Ta4Co5 (I4/mmm)

The starting structure is a calculated one from the Alexandria database (agm003266968).

PBEsol: plane-wave DFT (our DFT code), gave the structure
HSE06: hybrid DFT (our DFT code), at the PBEsol geometry
SevenNet-0: machine-learned potential, relaxed for itself

Computing times, on virtual CPUs of a shared AMD EPYC server
Method | k-points | One run
PBEsol (our DFT code) | 9×9×9 | 46 s on 1 CPU
MVS (VASP) | 9×9×9 | not given
r2SCAN (GPAW) | 9×9×9 | not given
HSE06 (our DFT code) | 9×9×9 | 38 s on 16 CPUs
SevenNet-0 | n/a | under 1 s on 1 CPU
One run is the wall time to compute the 9-atom cell from scratch, at fixed geometry with those k-points, plus any analysis of its bands, orbitals and charges, which differs between methods.

The properties listed below are for a state with no moment on Co. HSE06 tends to make a metal's bands too wide and its moments too large, so a GGA is often nearer to measurement. The density of states is a broadened average over interpolated bands, and can be 20% or more from the value at the Fermi level itself.

data_Ta4Co5
_symmetry_space_group_name_H-M 'I4/mmm'
_symmetry_Int_Tables_number 139
_cell_length_a 8.01
_cell_length_b 8.01
_cell_length_c 3.724
_cell_angle_alpha 90
_cell_angle_beta 90
_cell_angle_gamma 90
loop_
_atom_site_label
_atom_site_fract_x
_atom_site_fract_y
_atom_site_fract_z
Co1 0 0 0
Co2 0.3391 0.3391 0
Ta1 0 0.3056 0

Property | PBEsol | HSE06 | SevenNet-0
Formation energy (eV/atom) | −0.194 | n/a | −0.252
Volume per atom (Å³) | 13.27 | n/a | 13.58
Bulk modulus (GPa) | n/a | n/a | 234
Density of states at E_F (states/eV per atom) | 0.98 | 0.72 | n/a
Highest phonon at Γ (cm⁻¹) | 272 | n/a | 225

It has no band gap in PBEsol, and the states at the Fermi level are mainly Co d and Ta d. It has none in HSE06 either.

At 0 K, PBEsol finds almost no stiffness against one strain.